Relaxed structures: BeS

In BeS, one Be atom in 27 was replaced by Ru or Rh. All runs used one cell of 54 atoms, in which the atoms and the lattice relaxed.

BeS (F-43m), relaxed in r2SCAN+D3(BJ)-ATM:
{"group": "F-43m", "cell": {"a": 4.85}, "sites": [["Be", "4a", 0, 0, 0], ["S", "4d", 0.25, 0.25, 0.75]]}

Ru substituting for Be in BeS (F-43m), 1 in 27, spin-polarized, relaxed in r2SCAN:
{"group": "F-43m", "cell": {"a": 14.672}, "sites": [["Be", "16e", 0.1665, 0.1665, 0.3335], ["Be", "16e", 0.1666, 0.1666, 0.6666], ["Be", "24f", 0, 0, 0.3333], ["Be", "48h", 0.0001, 0.1681, 0.8319], ["Ru", "4a", 0, 0, 0], ["S", "4d", 0.25, 0.25, 0.75], ["S", "16e", 0.0833, 0.0833, 0.4167], ["S", "16e", 0.0901, 0.0901, 0.0901], ["S", "24g", 0.0836, 0.25, 0.25], ["S", "48h", 0.0833, 0.0833, 0.75]]}

Ru substituting for Be in BeS (F-43m), 1 in 27, spin-polarized, relaxed in PBEsol:
{"group": "F-43m", "cell": {"a": 14.571}, "sites": [["Be", "16e", 0.1665, 0.1665, 0.3335], ["Be", "16e", 0.1666, 0.1666, 0.6666], ["Be", "24f", 0, 0, 0.3334], ["Be", "48h", 0.0004, 0.168, 0.832], ["Ru", "4a", 0, 0, 0], ["S", "4d", 0.25, 0.25, 0.75], ["S", "16e", 0.0833, 0.0833, 0.4167], ["S", "16e", 0.0897, 0.0897, 0.0897], ["S", "24g", 0.0836, 0.25, 0.25], ["S", "48h", 0.0832, 0.0832, 0.75]]}

Ru substituting for Be in BeS (F-43m), 1 in 27, spin-polarized, relaxed in r2SCAN+D3(BJ)-ATM:
{"group": "F-43m", "cell": {"a": 14.615}, "sites": [["Be", "16e", 0.1665, 0.1665, 0.3335], ["Be", "16e", 0.1666, 0.1666, 0.6666], ["Be", "24f", 0, 0, 0.3333], ["Be", "48h", 0.0001, 0.1681, 0.8319], ["Ru", "4a", 0, 0, 0], ["S", "4d", 0.25, 0.25, 0.75], ["S", "16e", 0.0833, 0.0833, 0.4167], ["S", "16e", 0.0902, 0.0902, 0.0902], ["S", "24g", 0.0836, 0.25, 0.25], ["S", "48h", 0.0833, 0.0833, 0.75]]}

Rh substituting for Be in BeS (F-43m), 1 in 27, spin-polarized, relaxed in r2SCAN:
{"group": "F-43m", "cell": {"a": 14.682}, "sites": [["Be", "16e", 0.1665, 0.1665, 0.3335], ["Be", "16e", 0.1666, 0.1666, 0.6666], ["Be", "24f", 0, 0, 0.3333], ["Be", "48h", 0, 0.1682, 0.8318], ["Rh", "4a", 0, 0, 0], ["S", "4d", 0.25, 0.25, 0.75], ["S", "16e", 0.0833, 0.0833, 0.4167], ["S", "16e", 0.0909, 0.0909, 0.0909], ["S", "24g", 0.0835, 0.25, 0.25], ["S", "48h", 0.0833, 0.0833, 0.75]]}

Rh substituting for Be in BeS (F-43m), 1 in 27, spin-polarized, relaxed in PBEsol:
{"group": "F-43m", "cell": {"a": 14.58}, "sites": [["Be", "16e", 0.1665, 0.1665, 0.3335], ["Be", "16e", 0.1666, 0.1666, 0.6666], ["Be", "24f", 0, 0, 0.3333], ["Be", "48h", 0.0003, 0.168, 0.832], ["Rh", "4a", 0, 0, 0], ["S", "4d", 0.25, 0.25, 0.75], ["S", "16e", 0.0833, 0.0833, 0.4167], ["S", "16e", 0.0904, 0.0904, 0.0904], ["S", "24g", 0.0835, 0.25, 0.25], ["S", "48h", 0.0833, 0.0833, 0.75]]}

Rh substituting for Be in BeS (F-43m), 1 in 27, spin-polarized, relaxed in r2SCAN+D3(BJ)-ATM:
{"group": "F-43m", "cell": {"a": 14.625}, "sites": [["Be", "16e", 0.1665, 0.1665, 0.3335], ["Be", "16e", 0.1666, 0.1666, 0.6666], ["Be", "24f", 0, 0, 0.3333], ["Be", "48h", 0.0001, 0.1682, 0.8318], ["Rh", "4a", 0, 0, 0], ["S", "4d", 0.25, 0.25, 0.75], ["S", "16e", 0.0833, 0.0833, 0.4167], ["S", "16e", 0.091, 0.091, 0.091], ["S", "24g", 0.0835, 0.25, 0.25], ["S", "48h", 0.0833, 0.0833, 0.75]]}

Rh substituting for Be in BeS (F-43m), 1 in 27, spin-polarized, relaxed in HSE06:
{"group": "F-43m", "cell": {"a": 14.638}, "sites": [["Be", "16e", 0.1665, 0.1665, 0.3335], ["Be", "16e", 0.1666, 0.1666, 0.6666], ["Be", "24f", 0, 0, 0.3333], ["Be", "48h", 0, 0.1683, 0.1683], ["Rh", "4a", 0, 0, 0], ["S", "4d", 0.25, 0.25, 0.75], ["S", "16e", 0.0833, 0.0833, 0.4167], ["S", "16e", 0.0912, 0.0912, 0.0912], ["S", "24g", 0.0835, 0.25, 0.25], ["S", "48h", 0.0833, 0.0833, 0.75]]}
